Relaxed structures: NiSb2O4

One point defect at a time was put into NiSb2O4: O vacancy (next to 2 Ni and 1 Sb); Ni vacancy; Sb vacancy. The perfect cell has 28 atoms. Its lattice was held, and the atoms relaxed.

A neutral O vacancy (next to 2 Ni and 1 Sb) in NiSb2O4 (P42/mbc), 28-atom cell, spin-polarized, not the ground state, relaxed in PBEsol:
27
Lattice="0 0 5.9874 8.2584 0 0 0 8.2584 0" pbc="T T T"
O 3.389 1.161 0
Sb 1.415 1.335 0
Sb 5.498 2.778 0
O 7.484 2.988 0
O 0.726 5.251 0
Sb 2.692 5.468 0
Sb 6.903 6.833 0
O 4.946 7.117 0
Ni 4.17 0 1.503
O 5.608 1.495 1.541
O 1.461 2.693 1.497
O 6.778 5.474 1.512
O 2.666 6.822 1.49
Ni 8.239 4.073 1.56
O 2.992 0.763 2.994
Sb 7.054 1.768 2.994
Sb 2.819 2.717 2.994
O 1.074 4.912 2.994
Sb 5.412 5.492 2.994
Sb 1.319 6.901 2.994
O 5.205 7.411 2.994
O 5.608 1.495 4.447
Ni 8.239 4.073 4.428
Ni 4.17 0 4.484
O 1.461 2.693 4.49
O 6.778 5.474 4.475
O 2.666 6.822 4.497

A neutral Ni vacancy in NiSb2O4 (P42/mbc), 28-atom cell, spin-polarized, not the ground state, relaxed in PBEsol:
27
Lattice="0 0 5.9874 8.2584 0 0 0 8.2584 0" pbc="T T T"
O 3.395 1.154 0.04
O 4.834 7.114 0.04
Sb 1.453 1.327 0.182
O 7.494 3.112 0.185
O 0.734 5.155 0.185
Sb 6.775 6.94 0.182
Ni 4.114 0.004 1.36
O 1.599 2.873 1.513
O 6.629 5.394 1.513
O 5.398 1.691 1.586
Ni 8.243 4.134 1.602
O 2.831 6.577 1.586
O 2.825 0.662 2.617
O 5.403 7.605 2.617
Sb 6.93 1.319 2.872
Sb 1.298 6.948 2.872
O 7.27 3.314 3.025
O 0.958 4.953 3.025
Sb 2.818 2.57 3.088
Sb 5.41 5.697 3.088
O 1.365 2.503 4.504
O 6.863 5.764 4.504
O 6.074 1.283 4.644
Ni 8.243 4.134 4.579
O 2.154 6.984 4.644
Sb 5.522 2.736 5.859
Sb 2.706 5.532 5.859

A neutral Sb vacancy in NiSb2O4 (P42/mbc), 28-atom cell, spin-polarized, not the ground state, relaxed in PBEsol:
27
Lattice="0 0 5.9874 8.2584 0 0 0 8.2584 0" pbc="T T T"
O 3.185 1.102 0
Sb 1.208 1.218 0
Sb 5.457 2.832 0
O 7.414 3.029 0
O 1.049 4.763 0
Sb 2.939 5.726 0
O 4.532 7.247 0
Ni 3.982 -0.001 1.49
O 5.453 1.49 1.486
Ni 0.091 4.08 1.492
O 2.415 6.947 1.493
O 1.315 2.51 1.556
O 7.421 5.766 1.636
O 3.148 0.839 2.994
Sb 6.77 1.27 2.994
Sb 2.712 2.8 2.994
O 7.268 3.354 2.994
O 1.282 4.765 2.994
Sb 5.975 5.614 2.994
Sb 0.914 6.735 2.994
O 5.283 7.569 2.994
O 1.315 2.51 4.431
O 7.421 5.766 4.351
Ni 3.982 -0.001 4.497
O 5.453 1.49 4.501
Ni 0.091 4.08 4.496
O 2.415 6.947 4.494
